Relaxed structures: Zn3Ga5

In Zn3Ga5, one Zn atom in 12 was replaced by Ag or Cd. All runs used one cell of 32 atoms, in which the atoms and the lattice relaxed.

Zn3Ga5 (R-3m), relaxed in r2SCAN:
{"group": "R-3m", "cell": {"a": 6.216, "c": 11.942}, "sites": [["Ga", "3a", 0, 0, 0], ["Ga", "3b", 0, 0, 0.5], ["Ga", "9e", 0, 0.5, 0], ["Zn", "9d", 0, 0.5, 0.5]]}

Zn3Ga5 (R-3m), relaxed in PBEsol:
{"group": "R-3m", "cell": {"a": 6.079, "c": 12.268}, "sites": [["Ga", "3a", 0, 0, 0], ["Ga", "3b", 0, 0, 0.5], ["Ga", "9e", 0, 0.5, 0], ["Zn", "9d", 0, 0.5, 0.5]]}

Ag substituting for Zn in Zn3Ga5 (R-3m), 1 in 12, relaxed in r2SCAN:
{"group": "C2/m", "cell": {"a": 10.75, "b": 12.472, "c": 8.227, "beta": 103.25}, "sites": [["Ag", "2a", 0, 0, 0], ["Ga", "2c", 0, 0, 0.5], ["Ga", "2d", 0, 0.5, 0.5], ["Ga", "4e", 0.25, 0.25, 0], ["Ga", "4g", 0, 0.2449, 0], ["Ga", "4h", 0, 0.2433, 0.5], ["Ga", "4i", 0.2433, 0.5, 0.9931], ["Ga", "4i", 0.2482, 0.5, 0.4959], ["Ga", "8j", 0.1276, 0.3737, 0.2467], ["Ga", "8j", 0.1317, 0.1258, 0.2543], ["Zn", "2b", 0, 0.5, 0], ["Zn", "4f", 0.25, 0.25, 0.5], ["Zn", "8j", 0.1199, 0.3709, 0.7476], ["Zn", "8j", 0.1213, 0.1203, 0.7577]]}

Ag substituting for Zn in Zn3Ga5 (R-3m), 1 in 12, relaxed in PBEsol:
{"group": "C2/m", "cell": {"a": 10.711, "b": 12.353, "c": 8.178, "beta": 102.56}, "sites": [["Ag", "2a", 0, 0, 0], ["Ga", "2c", 0, 0, 0.5], ["Ga", "2d", 0, 0.5, 0.5], ["Ga", "4e", 0.25, 0.25, 0], ["Ga", "4g", 0, 0.2456, 0], ["Ga", "4h", 0, 0.2444, 0.5], ["Ga", "4i", 0.2443, 0.5, 0.9927], ["Ga", "4i", 0.2487, 0.5, 0.4962], ["Ga", "8j", 0.1272, 0.3738, 0.2474], ["Ga", "8j", 0.1309, 0.1253, 0.2535], ["Zn", "2b", 0, 0.5, 0], ["Zn", "4f", 0.25, 0.25, 0.5], ["Zn", "8j", 0.1206, 0.3716, 0.7477], ["Zn", "8j", 0.1218, 0.1206, 0.7569]]}

Cd substituting for Zn in Zn3Ga5 (R-3m), 1 in 12, relaxed in r2SCAN:
{"group": "C2/m", "cell": {"a": 10.71, "b": 12.566, "c": 8.27, "beta": 102.97}, "sites": [["Cd", "2a", 0, 0, 0], ["Ga", "2c", 0, 0, 0.5], ["Ga", "2d", 0, 0.5, 0.5], ["Ga", "4e", 0.25, 0.25, 0], ["Ga", "4g", 0, 0.2571, 0], ["Ga", "4h", 0, 0.2523, 0.5], ["Ga", "4i", 0.2424, 0.5, 0.0109], ["Ga", "4i", 0.2488, 0, 0.4903], ["Ga", "8j", 0.1248, 0.1353, 0.256], ["Ga", "8j", 0.1251, 0.3783, 0.2547], ["Zn", "2b", 0, 0.5, 0], ["Zn", "4f", 0.25, 0.25, 0.5], ["Zn", "8j", 0.1259, 0.1271, 0.7462], ["Zn", "8j", 0.1266, 0.3774, 0.7521]]}

Cd substituting for Zn in Zn3Ga5 (R-3m), 1 in 12, relaxed in PBEsol:
{"group": "C2/m", "cell": {"a": 10.78, "b": 12.317, "c": 8.176, "beta": 101.21}, "sites": [["Cd", "2a", 0, 0, 0], ["Ga", "2c", 0, 0, 0.5], ["Ga", "2d", 0, 0.5, 0.5], ["Ga", "4e", 0.25, 0.25, 0], ["Ga", "4g", 0, 0.2578, 0], ["Ga", "4h", 0, 0.2525, 0.5], ["Ga", "4i", 0.2434, 0.5, 0.0064], ["Ga", "4i", 0.2492, 0, 0.4909], ["Ga", "8j", 0.1258, 0.3779, 0.2552], ["Ga", "8j", 0.1262, 0.1336, 0.2544], ["Zn", "2b", 0, 0.5, 0], ["Zn", "4f", 0.25, 0.25, 0.5], ["Zn", "8j", 0.1251, 0.3766, 0.7514], ["Zn", "8j", 0.1258, 0.1272, 0.7462]]}
